Relaxed structures from a DFT study of interstitial Cr in Ga2O3 (C2/m)

They can include metastable forms and reference structures, such as a clean host or a free molecule. Learned potentials proposed many of the starting structures, and made any amorphous part.

A periodic cell (CrGa32O48, charge +4, atomic moments summing to 1.8 μB), relaxed in r2SCAN:
81
Lattice="7.5168 1.5199 -5.6385 -6.1282 7.5993 -0.0024 4.7396 7.5993 5.6432" pbc="T T T"
O 3.405 6.107 -5.273
Ga 5.228 2.975 -4.546
Ga 5.204 6.19 -4.509
O 1.08 7.613 -4.268
O 7.112 3.092 -4.177
Ga 2.057 6.09 -3.965
Ga 2.027 9.177 -4.003
O 4.827 4.576 -3.478
O 4.884 1.466 -3.426
O 4.872 7.709 -3.382
O 2.557 6.072 -2.196
O 8.725 7.588 -2.21
O 2.406 9.151 -2.199
O 2.605 12.142 -2.236
O 2.576 3.036 -2.134
Ga 5.483 4.634 -1.815
Ga -0.629 8.974 -1.751
Ga -0.747 5.977 -1.64
Ga 5.449 7.632 -1.645
Ga 5.547 10.645 -1.557
Ga 5.528 13.728 -1.55
O 6.446 6.105 -1.394
O 6.49 9.121 -1.362
O 0.206 4.387 -1.258
O 0.291 7.474 -1.338
O 6.483 12.187 -1.32
O 0.113 10.628 -1.173
Ga 2.21 1.485 -1.091
Ga 2.218 4.589 -1.075
Ga 2.196 7.582 -1.056
Ga 8.319 6.139 -1.011
Ga 8.388 9.093 -1.016
Ga 2.17 10.585 -0.973
O 4.151 4.607 -0.387
O 4.1 7.578 -0.357
O -1.978 9.085 -0.37
O 4.107 10.623 -0.401
O 4.107 13.663 -0.36
O -1.924 3.045 -0.3
O -2.051 6.131 -0.302
O 10.227 9.081 -0.305
O 2.041 9.057 0.331
O 2.037 12.163 0.265
Ga 0.008 3.071 0.448
O 1.922 3.05 0.42
O 2.043 6.001 0.383
O 8.156 7.572 0.377
O -4.095 7.706 0.369
O 8.154 10.642 0.377
Ga -1.342 10.654 0.369
Ga 3.93 6.099 1.05
Ga -2.19 7.62 1.047
Ga 3.961 9.075 0.968
Ga 3.966 12.162 0.962
Ga 3.916 15.153 1.066
O -0.414 4.577 1.432
O 5.834 6.002 1.43
O 5.824 9.125 1.428
O 5.825 12.14 1.441
O -0.296 7.655 1.465
O -0.081 10.634 1.627
Ga 0.649 6.057 1.671
Ga 6.794 7.579 1.663
Ga 6.842 10.635 1.713
Ga 0.889 9.045 1.785
Ga 0.904 12.215 1.758
O 3.416 10.622 2.013
O 3.587 7.601 2.219
Cr -3.722 10.644 2.17
O 3.552 13.608 2.215
O 3.502 4.455 2.292
O -2.623 9.24 2.287
O 1.17 15.201 3.436
O 1.36 9.136 3.54
O 1.343 12.161 3.526
Ga 3.778 10.605 3.725
Ga 4.018 7.635 4.01
O -1.049 13.738 4.251
O 4.946 9.246 4.38
Ga 0.84 13.707 4.625
Ga 0.836 10.651 4.676

A periodic cell (CrGa32O48, charge +2, atomic moments summing to 3.5 μB), relaxed in r2SCAN:
81
Lattice="7.5168 1.5199 -5.6385 -6.1282 7.5993 -0.0024 4.7396 7.5993 5.6432" pbc="T T T"
O 3.428 6.159 -5.27
Ga 5.214 3.076 -4.603
Ga 5.276 6.144 -4.575
O 7.096 3.077 -4.342
O 0.973 7.449 -4.334
Ga 1.744 9.045 -4.195
Ga 2.084 6.02 -3.99
O 4.926 1.503 -3.472
O 4.867 4.62 -3.46
O 4.943 7.761 -3.398
Cr 3.638 10.123 -2.881
O 2.184 9.076 -2.297
O 2.585 11.939 -2.294
O 2.598 3.041 -2.169
O 2.532 6.067 -2.219
O 8.757 7.547 -2.202
Ga 5.341 4.591 -1.699
Ga -0.744 6.034 -1.697
Ga -0.76 9.083 -1.701
Ga 5.484 7.601 -1.637
Ga 5.736 10.702 -1.452
O 0.275 4.535 -1.383
O 6.451 6.047 -1.432
O 0.213 7.559 -1.358
O 0.152 10.652 -1.406
O 6.522 9.084 -1.326
O 6.521 12.302 -1.317
Ga 8.345 6.041 -1.075
Ga 2.129 7.549 -1.054
Ga 2.184 1.55 -0.993
Ga 2.181 4.559 -1.04
Ga 8.403 9.091 -1.05
Ga 1.952 10.635 -0.91
O 4.112 10.573 -0.483
O 4.073 7.618 -0.414
O 10.232 9.107 -0.358
O 4.066 13.61 -0.4
O 4.076 4.592 -0.347
O -2.046 6.114 -0.333
O -2.035 9.125 -0.315
O 2.038 6.068 0.33
O 8.147 7.57 0.35
O 2.021 9.118 0.309
O 8.132 10.653 0.348
O 2.025 12.154 0.306
O 2.043 3.039 0.4
O -4.124 7.713 0.521
Ga 3.929 6.1 1.027
Ga -2.011 7.604 0.955
Ga 3.937 9.108 0.986
Ga -2.111 10.719 1.012
Ga 3.92 12.14 1.014
Ga 3.832 15.141 1.035
O -0.203 10.694 1.33
O 5.818 12.106 1.349
O -0.339 4.607 1.408
O 5.836 6.12 1.375
O -0.186 7.603 1.392
O 5.831 9.121 1.377
Ga 0.597 3.057 1.58
Ga 0.762 6.069 1.673
Ga 6.845 7.621 1.702
Ga 0.741 9.157 1.692
Ga 6.842 10.619 1.715
Ga 0.734 12.227 1.683
O 3.531 10.619 2.142
O 3.596 4.586 2.203
O 3.521 7.616 2.16
O 3.482 13.623 2.187
O -2.189 9.215 2.275
O 1.234 12.222 3.44
O 1.192 9.142 3.461
O 1.183 15.235 3.493
Ga 4.011 7.638 3.922
Ga 4 10.634 3.931
Ga -2.084 12.23 3.974
O 5.025 9.137 4.255
O -1.089 13.752 4.293
Ga 0.886 10.703 4.592
Ga 0.815 13.705 4.61
O 2.701 10.682 5.282

A periodic cell (CrGa32O48, charge +2, atomic moments summing to 1.9 μB), relaxed in r2SCAN:
81
Lattice="7.5168 1.5199 -5.6385 -6.1282 7.5993 -0.0024 4.7396 7.5993 5.6432" pbc="T T T"
O 3.385 6.076 -5.272
Ga 5.306 3.065 -4.704
Ga 5.274 6.062 -4.569
O 7.174 3.024 -4.261
O 1.044 7.583 -4.254
Ga 8.136 4.57 -3.978
Ga 2.025 6.046 -3.987
Ga 2.037 9.106 -3.969
O 4.79 1.498 -3.688
O 4.93 4.515 -3.437
O 4.882 7.557 -3.388
O 2.515 6.082 -2.209
O 8.597 7.61 -2.223
O 2.524 9.108 -2.192
O 2.496 12.137 -2.211
O 2.716 3.016 -2.115
Ga -1.176 9.068 -1.959
Ga 5.449 7.533 -1.66
Ga 5.474 10.657 -1.706
Ga 5.353 4.484 -1.646
Ga -0.754 6.101 -1.643
O 0.302 4.593 -1.405
O 6.385 12.199 -1.356
O 6.378 5.99 -1.343
O 0.119 7.744 -1.314
O 6.34 9.097 -1.256
O 0.115 10.455 -1.329
Ga 8.286 6.062 -1.077
Ga 2.186 7.581 -1.095
Ga 2.195 10.643 -1.091
Ga 2.195 4.581 -1.013
Ga 8.26 9.08 -1.007
Ga 2.145 1.532 -0.948
O 10.202 9.107 -0.431
O 4.109 10.623 -0.353
O 4.065 13.641 -0.37
O 4.045 4.607 -0.304
O -2.063 6.054 -0.308
O 4.096 7.62 -0.336
O -1.999 9.128 -0.26
Cr -0.058 9.135 0.239
O 1.985 6.163 0.347
O 8.148 7.524 0.309
O 1.864 9.122 0.308
O 8.145 10.675 0.33
O 1.987 3.056 0.375
O -4.128 7.609 0.368
O 1.996 12.082 0.356
Ga 4.372 9.135 0.82
Ga 3.923 15.14 0.936
Ga 3.894 6.109 1.032
Ga 3.881 12.155 1.034
Ga -2.307 7.554 1.159
Ga -2.323 10.72 1.168
O -0.338 4.582 1.364
O -0.392 7.67 1.414
O -0.404 10.615 1.387
O 5.788 12.082 1.447
O 5.8 6.126 1.459
O 6.029 9.104 1.542
Ga 0.612 6.143 1.64
Ga 6.976 7.528 1.744
Ga 0.614 12.124 1.653
Ga 6.972 10.682 1.754
Ga 2.11 9.122 2.148
O 3.477 4.663 2.248
O 3.49 7.772 2.192
O -2.69 9.135 2.229
O 3.488 10.476 2.202
O 3.545 13.668 2.206
O 1.167 12.15 3.417
O 1.024 9.118 3.518
O 1.369 15.252 3.511
Ga 4.077 7.611 3.997
Ga 4.058 10.679 4.014
Ga -2.096 12.204 3.991
O -1.057 13.71 4.249
O 5.045 9.146 4.26
Ga 0.755 10.684 4.627
Ga 0.847 13.666 4.609
O 2.689 10.649 5.263

A periodic cell (CrGa32O48, atomic moments summing to 3.3 μB), relaxed in r2SCAN:
81
Lattice="7.5168 1.5199 -5.6385 -6.1282 7.5993 -0.0024 4.7396 7.5993 5.6432" pbc="T T T"
O 3.425 6.126 -5.298
Ga 5.253 3.031 -4.613
Ga 5.31 6.1 -4.642
O 7.122 3.03 -4.262
O 1.055 7.569 -4.316
Ga 2.107 6.093 -3.97
Ga 2.025 9.098 -4.047
O 4.841 1.471 -3.51
O 4.848 4.588 -3.522
O 5.018 7.587 -3.462
O 8.954 4.928 -2.423
O 2.788 8.749 -2.405
Cr 3.279 10.635 -2.255
O 2.611 3.027 -2.192
O 2.569 6.019 -2.197
O 8.744 7.626 -2.224
Ga 5.241 4.619 -1.749
Ga -0.699 6.061 -1.687
Ga 5.408 7.577 -1.681
Ga -0.897 9.022 -1.736
Ga 5.749 10.644 -1.545
O 0.288 4.536 -1.408
O 6.403 6.03 -1.445
O 0.273 7.615 -1.435
O 6.506 9.023 -1.361
O -0.09 10.619 -1.439
O 6.514 12.264 -1.395
Ga 8.32 6.094 -1.078
Ga 2.192 7.561 -1.059
Ga 2.184 1.52 -1.03
Ga 2.178 4.541 -1.027
Ga 8.392 9.092 -1.044
Ga 1.61 10.641 -0.687
O -2.029 6.095 -0.379
O 10.234 9.122 -0.371
O 4.099 13.667 -0.352
O 4.05 4.6 -0.339
O 4.106 7.595 -0.348
O -2.076 9.08 -0.302
O 4.304 10.641 -0.344
O 2.046 3.027 0.33
O 2.012 6.075 0.347
O -4.107 7.599 0.329
O 8.169 7.574 0.317
O 8.132 10.645 0.326
O 1.996 9.025 0.393
O 1.99 12.251 0.399
Ga 3.922 6.109 1.037
Ga -2.206 7.583 1.041
Ga 3.949 9.128 0.991
Ga -2.158 10.655 1.01
Ga 3.938 12.149 1.006
Ga 3.91 15.156 1.017
O -0.321 4.554 1.301
O -0.201 10.647 1.28
O 5.833 6.14 1.366
O -0.303 7.571 1.366
O 5.852 9.134 1.403
O 5.854 12.168 1.38
Ga 0.657 3.031 1.587
Ga 0.69 6.049 1.667
Ga 6.869 7.629 1.654
Ga 0.681 9.07 1.713
Ga 6.846 10.655 1.691
Ga 0.666 12.228 1.726
O 3.706 4.571 2.167
O 3.553 7.628 2.187
O 3.535 10.631 2.155
O 3.561 13.655 2.191
O -2.406 9.137 2.278
O 1.231 12.199 3.448
O 1.212 15.223 3.43
O 1.135 9.137 3.467
Ga 4.043 7.611 3.947
Ga 4.016 10.633 3.924
Ga -2.125 12.185 3.962
O -1.09 13.697 4.236
O 5.028 9.133 4.266
Ga 0.862 10.694 4.61
Ga 0.815 13.707 4.59
O 2.707 10.642 5.257

A periodic cell (CrGa32O48, charge +6), relaxed in r2SCAN:
81
Lattice="7.5168 1.5199 -5.6385 -6.1282 7.5993 -0.0024 4.7396 7.5993 5.6432" pbc="T T T"
O 3.413 6.115 -5.281
Ga 1.515 8.958 -5.212
Ga 5.183 3.063 -4.443
Ga 5.211 6.176 -4.446
O 7.419 3.083 -4.252
O 1.007 7.607 -4.115
Ga 2.07 6.127 -3.956
O 4.906 4.593 -3.365
O 4.883 7.712 -3.384
Cr 2.93 10.68 -3.438
O 4.934 1.557 -3.326
O 2.701 9.403 -2.487
O 2.711 11.949 -2.459
O 2.567 3.004 -2.163
O 2.55 6.073 -2.188
O 8.824 7.656 -2.087
Ga 5.46 7.625 -1.655
Ga 5.514 4.588 -1.636
Ga -0.673 5.99 -1.574
Ga -0.639 9.098 -1.578
Ga 5.475 10.669 -1.576
Ga 5.42 13.727 -1.606
O 0.386 10.644 -1.429
O 6.437 12.193 -1.366
O 6.492 6.117 -1.337
O 0.31 7.54 -1.324
O 6.451 9.155 -1.336
O 0.241 4.344 -1.234
Ga 2.308 4.547 -1.119
Ga 2.269 1.5 -1.044
Ga 8.322 6.252 -0.868
Ga 2.145 7.416 -0.897
Ga 8.326 9.163 -0.948
Ga 2.092 10.652 -0.706
O 4.065 7.581 -0.413
O 4.028 10.639 -0.412
O 4.136 4.512 -0.345
O -2.043 6.1 -0.298
O -1.976 9.118 -0.254
O 4.066 13.654 -0.317
O -1.85 3.028 -0.201
O 10.408 9.155 -0.187
O 2.01 9.034 0.278
O 2.011 12.236 0.337
O 2.019 5.919 0.375
O 8.156 10.668 0.393
O 1.97 2.853 0.489
Ga 0.127 3.29 0.456
O 8.186 7.687 0.468
O -4.163 7.813 0.48
Ga 3.965 9.07 0.919
Ga 3.951 6.008 1.027
Ga -2.093 7.57 1.027
Ga -2.092 10.68 1.034
Ga 3.957 12.191 1.05
Ga 3.851 15.16 1.27
O 5.799 9.125 1.421
O -0.208 10.584 1.413
O 5.828 12.173 1.426
O 5.829 6.074 1.46
O -0.235 7.588 1.514
O -0.392 4.619 1.559
Ga 6.788 7.613 1.73
Ga 6.79 10.647 1.71
Ga 0.705 12.156 1.725
Ga 0.76 6.032 1.787
Ga 0.804 9.076 1.771
O 3.436 7.572 2.047
O 3.444 10.596 2.035
O 3.633 4.537 2.244
O -2.702 9.146 2.253
O 3.53 13.596 2.313
O 1.393 9.136 3.539
O 1.264 12.094 3.476
O 1.191 15.183 3.493
Ga 3.79 7.623 3.771
Ga 3.79 10.512 3.77
O 4.914 9.07 4.313
O -1.139 13.825 4.417
Ga 0.913 13.621 4.531
Ga 0.785 10.649 4.675

A periodic cell (CrGa32O48, charge +1, atomic moments summing to 4.2 μB), relaxed in r2SCAN:
81
Lattice="7.5168 1.5199 -5.6385 -6.1282 7.5993 -0.0024 4.7396 7.5993 5.6432" pbc="T T T"
O 3.436 6.134 -5.282
Ga 5.24 3.056 -4.606
Ga 5.298 6.114 -4.593
O 7.123 3.061 -4.345
O 1.008 7.486 -4.343
Ga 1.853 9.061 -4.167
Ga 8.149 4.554 -4.027
Ga 2.099 6.039 -3.991
O 4.931 1.498 -3.472
O 4.878 4.594 -3.466
O 4.966 7.668 -3.434
Cr 3.685 10.098 -2.761
O 2.162 9.075 -2.255
O 2.602 3.04 -2.176
O 2.537 6.072 -2.214
O 8.752 7.565 -2.21
O 2.502 12.059 -2.233
Ga 5.342 4.604 -1.701
Ga -0.74 6.034 -1.694
Ga 5.439 7.619 -1.657
Ga -0.754 9.084 -1.699
O 0.286 4.536 -1.388
O 6.415 6.077 -1.408
O 0.213 7.557 -1.358
O 0.142 10.66 -1.399
Ga 5.729 10.698 -1.445
O 6.516 9.075 -1.318
O 6.516 12.301 -1.309
Ga 8.324 6.058 -1.076
Ga 8.4 9.093 -1.053
Ga 2.197 1.53 -1.021
Ga 2.185 4.559 -1.039
Ga 2.122 7.558 -1.04
Ga 1.95 10.663 -0.911
O 4.055 7.632 -0.398
O 10.232 9.112 -0.368
O 4.127 10.611 -0.412
O 4.067 13.63 -0.388
O 4.07 4.595 -0.349
O -2.039 6.096 -0.349
O -2.036 9.119 -0.323
O 2.031 6.072 0.334
O 8.16 7.575 0.344
O 2.001 9.137 0.33
O 8.138 10.646 0.348
O 2.022 12.167 0.333
O 2.047 3.028 0.386
O -4.118 7.635 0.375
Ga 3.92 6.102 1.028
Ga -2.077 7.591 0.977
Ga 3.916 9.124 1.004
Ga -2.13 10.707 1.015
Ga 3.924 12.146 1.021
Ga 3.858 15.148 1.034
O -0.218 10.708 1.32
O -0.315 4.58 1.38
O 5.826 6.123 1.37
O -0.218 7.59 1.373
O 5.823 9.131 1.376
O 5.83 12.122 1.367
Ga 0.741 6.064 1.669
Ga 6.839 7.627 1.671
Ga 0.692 9.152 1.687
Ga 6.846 10.626 1.709
Ga 0.723 12.23 1.686
O 3.582 4.585 2.199
O 3.519 7.62 2.166
O 3.529 10.63 2.166
O 3.508 13.634 2.187
O -2.159 9.219 2.273
O 1.236 12.215 3.436
O 1.203 15.228 3.442
O 1.159 9.143 3.455
Ga 4.022 7.628 3.926
Ga 4.017 10.632 3.94
Ga -2.102 12.216 3.97
O 5.036 9.13 4.239
O -1.091 13.73 4.252
Ga 0.882 10.701 4.594
Ga 0.815 13.709 4.593
O 2.706 10.661 5.274

A periodic cell (CrGa32O48, charge +3, atomic moments summing to 2.7 μB), relaxed in r2SCAN:
81
Lattice="7.5168 1.5199 -5.6385 -6.1282 7.5993 -0.0024 4.7396 7.5993 5.6432" pbc="T T T"
O 3.435 6.079 -5.256
Ga 5.283 2.998 -4.497
Ga 5.263 6.149 -4.484
O 1.113 7.625 -4.269
O 7.234 3.124 -4.222
Ga 2.062 6.085 -3.979
Ga 2.08 9.169 -3.978
O 4.963 1.494 -3.383
O 4.925 4.575 -3.416
O 4.926 7.687 -3.394
O 2.608 3.022 -2.233
O 2.553 6.062 -2.21
O 8.715 7.589 -2.193
O 2.519 9.136 -2.196
O 2.493 12.157 -2
Ga 5.53 4.58 -1.695
Ga -0.621 9.061 -1.65
Ga -0.711 6.005 -1.632
Ga 5.46 7.646 -1.639
Ga 5.472 10.663 -1.642
O 6.476 9.165 -1.388
O 6.456 12.184 -1.375
O 0.201 4.378 -1.321
O 6.428 6.125 -1.337
O 0.299 7.516 -1.327
O 0.269 10.622 -1.258
Ga 2.251 1.503 -1.123
Ga 2.273 4.552 -1.119
Ga 2.205 7.582 -1.069
Ga 8.393 9.117 -1.025
Ga 8.302 6.138 -0.939
Ga 2.171 10.593 -0.941
O 4.159 4.548 -0.35
O 4.103 7.57 -0.36
O 4.113 10.626 -0.396
O -1.907 3.042 -0.287
O -2.028 6.098 -0.301
O -1.983 9.122 -0.334
O 10.243 9.108 -0.296
O 4.114 13.696 -0.346
O 1.981 3.047 0.231
Ga 0.056 3.066 0.305
O -4.086 7.667 0.346
O 2.051 9.046 0.338
O 2.043 6.011 0.361
O 8.167 7.611 0.4
O 8.19 10.656 0.37
O 2.047 12.2 0.403
Ga -1.805 10.646 0.822
Ga 3.917 6.085 1.029
Ga -2.197 7.612 1.021
Ga 3.96 9.06 0.962
Ga 3.953 12.184 0.97
Ga 3.944 15.188 1.093
O -0.297 4.526 1.417
O 5.826 9.1 1.396
O 5.829 12.143 1.391
O 5.805 6.007 1.455
O -0.304 7.644 1.464
O -0.129 10.62 1.524
Ga 6.827 10.623 1.648
Ga 0.681 6.072 1.67
Ga 6.796 7.562 1.673
Ga 0.846 9.068 1.747
Ga 0.824 12.183 1.769
O 3.437 10.611 1.99
O 3.47 4.389 2.212
O 3.584 7.583 2.219
O -2.677 9.32 2.2
Cr -4.073 10.668 2.159
O 3.606 13.642 2.229
O 1.175 15.181 3.44
O 1.349 9.157 3.51
O 1.321 12.137 3.53
Ga 3.722 10.6 3.701
Ga 4.034 7.617 4.009
Ga -2.054 12.188 4.023
O -1.062 13.696 4.241
O 4.944 9.246 4.318
Ga 0.838 13.683 4.637
Ga 0.8 10.644 4.677

A periodic cell (CrGa32O48, charge +5, atomic moments summing to 0.9 μB), relaxed in r2SCAN:
81
Lattice="7.5168 1.5199 -5.6385 -6.1282 7.5993 -0.0024 4.7396 7.5993 5.6432" pbc="T T T"
O 3.407 6.133 -5.277
Ga 1.477 9.004 -5.184
Ga 5.222 3.063 -4.408
Ga 5.197 6.187 -4.445
O 7.278 3.086 -4.24
O 0.982 7.6 -4.139
Ga 2.054 6.129 -3.966
O 4.881 4.609 -3.358
O 4.898 7.722 -3.375
Cr 2.955 10.616 -3.439
O 4.9 1.528 -3.33
O 2.686 9.322 -2.494
O 2.683 11.954 -2.4
O 2.557 3.012 -2.153
O 2.536 6.078 -2.197
O 8.829 7.637 -2.114
Ga 5.499 4.58 -1.631
Ga -0.68 5.99 -1.564
Ga 5.489 7.627 -1.649
Ga -0.662 9.087 -1.582
Ga 5.51 10.678 -1.559
Ga 5.442 13.724 -1.599
O 0.343 10.63 -1.398
O 6.492 6.102 -1.341
O 0.306 7.539 -1.326
O 6.48 9.152 -1.324
O 6.469 12.205 -1.333
O 0.244 4.35 -1.203
Ga 2.294 4.558 -1.105
Ga 2.258 1.507 -1.034
Ga 8.354 6.171 -0.958
Ga 2.162 7.456 -0.938
Ga 8.359 9.142 -0.949
Ga 2.124 10.683 -0.823
O 4.082 7.582 -0.419
O 4.066 10.63 -0.392
O 4.122 4.51 -0.332
O -2.058 6.128 -0.296
O 4.08 13.642 -0.32
O -1.888 3.061 -0.226
O -1.992 9.122 -0.245
O 10.376 9.133 -0.223
O 2.025 9.068 0.245
O 2.024 12.214 0.329
O 2.028 5.945 0.363
O 8.186 7.638 0.435
O 8.184 10.659 0.404
O 1.951 2.849 0.503
Ga 0.11 3.258 0.521
O -4.193 7.836 0.502
Ga 3.971 9.087 0.908
Ga 3.954 6.019 1.02
Ga 3.955 12.17 1.04
Ga -2.089 7.595 1.055
Ga -2.104 10.678 1.071
Ga 3.831 15.134 1.249
O 5.813 9.123 1.426
O -0.215 10.591 1.431
O 5.829 12.162 1.438
O -0.412 4.654 1.534
O 5.835 6.074 1.454
O -0.221 7.606 1.5
Ga 6.807 7.608 1.716
Ga 0.827 9.095 1.745
Ga 6.814 10.642 1.708
Ga 0.718 12.155 1.708
Ga 0.764 6.047 1.762
O 3.445 7.585 2.037
O 3.449 10.592 2.056
O 3.647 4.557 2.253
O -2.651 9.15 2.299
O 3.534 13.577 2.316
O 1.389 9.127 3.524
O 1.251 12.109 3.472
O 1.177 15.192 3.494
Ga 3.797 7.62 3.764
Ga 3.816 10.529 3.787
O 4.91 9.067 4.315
O -1.137 13.836 4.422
Ga 0.898 13.63 4.533
Ga 0.828 10.643 4.678

A periodic cell (CrGa32O48, charge +6), relaxed in r2SCAN:
81
Lattice="7.5168 1.5199 -5.6385 -6.1282 7.5993 -0.0024 4.7396 7.5993 5.6432" pbc="T T T"
O 3.433 6.061 -5.365
Ga 5.259 3.071 -4.592
Ga 5.243 6.091 -4.58
O 1.155 7.811 -4.421
O 7.366 3.099 -4.33
Ga 2.082 6.162 -4.078
Ga 8.507 4.542 -3.779
Ga 2.356 9.248 -3.788
O 4.985 1.546 -3.497
O 4.936 4.569 -3.474
O 4.903 7.627 -3.503
O 2.609 2.985 -2.326
O 2.612 6.15 -2.321
O 8.656 7.613 -2.247
O 2.709 9.148 -2.055
O 2.732 12.172 -2.055
Ga 5.35 10.665 -1.782
Ga 5.492 4.537 -1.725
Ga -0.653 6.007 -1.688
Ga 5.444 7.582 -1.748
Ga -0.634 9.1 -1.72
O 0.407 4.525 -1.53
O 6.457 6.073 -1.456
O 6.387 12.155 -1.525
O 0.324 7.569 -1.447
O 6.355 9.155 -1.426
O 0.358 10.621 -1.436
Ga 2.304 4.581 -1.279
Ga 2.372 1.484 -1.203
Ga 2.193 7.555 -1.061
Ga 8.333 6.137 -1.037
Ga 8.237 9.07 -1.049
Ga 2.192 10.673 -0.936
O 4.094 4.459 -0.465
O 10.314 9.36 -0.546
Ga -0.108 3.169 -0.436
O -2.007 6.039 -0.382
O 4.139 7.507 -0.357
O -1.996 9.075 -0.402
O 4.132 13.833 -0.376
O 4.144 10.708 -0.289
O 1.882 2.985 0.176
O -4.262 7.603 0.181
O 8.123 10.63 0.244
O 2.085 6.092 0.308
O 8.152 7.641 0.338
O 2.122 9.109 0.394
O 2.086 12.165 0.399
Ga 4.059 9.088 0.69
Ga 3.951 5.896 0.864
Ga -2.176 10.581 0.944
Ga 4.003 12.324 0.887
Ga -2.146 7.563 0.954
Ga 3.833 15.179 1.137
O -0.208 4.403 1.224
O 5.785 6.031 1.327
O -0.301 10.593 1.322
O 5.836 12.21 1.317
O -0.28 7.552 1.353
O 5.764 9.104 1.414
Ga 0.733 6.019 1.601
Ga 6.763 7.562 1.619
Ga 0.675 9.08 1.558
Ga 6.785 10.652 1.571
Ga 0.688 12.123 1.64
O 3.448 4.488 2.085
O -2.755 9.08 2.088
O 3.592 13.655 2.19
O 3.449 7.774 2.409
O 3.435 10.32 2.493
O 1.241 15.157 3.348
Cr 3.219 9.013 3.413
O 1.336 9.076 3.371
O 1.261 12.036 3.37
Ga -2.126 12.191 3.847
O -0.983 13.613 4.064
O 4.843 9.056 4.237
Ga 0.935 13.574 4.43
Ga 0.729 10.662 4.602
Ga 4.634 7.336 5.179
O 2.777 10.508 5.237

A periodic cell (CrGa32O48, charge +4, atomic moments summing to 1.8 μB), relaxed in r2SCAN:
81
Lattice="7.5168 1.5199 -5.6385 -6.1282 7.5993 -0.0024 4.7396 7.5993 5.6432" pbc="T T T"
O 3.407 6.097 -5.306
Ga 5.362 3.045 -4.562
Ga 5.316 6.067 -4.566
O 1.169 7.614 -4.385
O 7.274 3.137 -4.308
Ga 2.037 6.049 -3.963
Ga 2.056 9.184 -3.992
O 4.995 7.598 -3.468
O 5.067 1.487 -3.411
O 5.038 4.579 -3.437
O 2.624 2.917 -2.254
O 2.606 9.136 -2.259
O 2.658 6.043 -2.249
O 2.579 12.2 -2.209
O 8.819 7.616 -1.943
Ga 5.539 4.533 -1.674
Ga 5.513 7.606 -1.696
Ga 5.485 10.666 -1.664
Ga -0.635 9.055 -1.642
O 6.451 12.236 -1.452
O 6.47 6.082 -1.368
O 6.467 9.138 -1.382
O 0.34 10.589 -1.358
O 0.369 4.6 -1.314
O 0.361 7.476 -1.313
Ga 2.368 4.459 -1.181
Ga 2.357 7.624 -1.168
Ga 2.244 10.644 -1.082
Ga 2.212 1.477 -1.029
Ga 8.331 6.051 -0.931
Ga 8.326 9.176 -0.938
O 4.162 4.522 -0.384
O 4.153 7.57 -0.381
O -1.993 9.013 -0.353
O 4.124 10.628 -0.378
Cr 0.087 6.034 -0.264
O -1.816 6.057 -0.343
O 10.226 9.187 -0.306
O 4.105 13.634 -0.325
O 2.007 6.054 0.197
O 2.078 2.995 0.288
O -4.098 7.567 0.326
O 2.061 9.115 0.297
O 8.189 10.674 0.375
O 2.052 12.134 0.378
O 8.181 7.601 0.451
Ga 4.039 6.049 0.913
Ga 3.887 9.121 1.013
Ga -2.202 10.604 1.009
Ga 3.978 12.107 1.002
Ga 3.987 15.216 0.999
Ga -2.18 7.601 1.084
O -0.071 4.797 1.301
O -0.077 7.389 1.299
O 5.839 6.026 1.396
O 5.778 9.061 1.404
O -0.311 10.582 1.404
O 5.858 12.103 1.381
Ga 0.775 3.13 1.643
Ga 6.786 7.571 1.642
Ga 0.746 9.068 1.633
Ga 6.82 10.572 1.634
Ga 0.686 12.085 1.618
Ga 1.373 6.148 1.957
O 3.355 4.608 2.103
O 3.308 7.488 2.113
O -2.518 9.1 2.195
O 3.57 10.637 2.216
O 3.732 13.665 2.153
O 1.192 9.129 3.426
O 1.239 12.305 3.432
Ga 2.589 13.654 3.474
O 1.229 15.003 3.451
Ga 3.866 7.654 3.887
Ga -2.252 12.11 3.878
Ga 4.085 10.642 3.976
O -1.311 13.686 4.081
O 5.046 9.059 4.171
Ga 0.839 10.634 4.604
Ga 0.332 13.663 4.817
O 2.736 10.718 5.279
